Relaxed structures: TiSiO4

In TiSiO4, every Ti atom was replaced by C, Zr or Sn. Each began in the structure of TiSiO4, and the atoms and the lattice relaxed within its symmetry.

ZrSiO4 (P-6m2), relaxed in PBE (VASP):
{"group": "P-6m2", "cell": {"a": 5.876, "c": 9.521}, "sites": [["O", "1d", "1/3", "2/3", 0.5], ["O", "1e", "2/3", "1/3", 0], ["O", "6n", 0.5153, 0.0305, 0.2273], ["Si", "2i", "2/3", "1/3", 0.1703], ["Zr", "2h", "1/3", "2/3", 0.2939]]}

SnSiO4 (P-6m2), held on the lattice of TiSiO4, relaxed in PBE (VASP):
{"group": "P-6m2", "cell": {"a": 5.629, "c": 9.142}, "sites": [["O", "1d", "1/3", "2/3", 0.5], ["O", "1e", "2/3", "1/3", 0], ["O", "6n", 0.5137, 0.0275, 0.2292], ["Si", "2i", "2/3", "1/3", 0.1725], ["Sn", "2h", "1/3", "2/3", 0.2961]]}
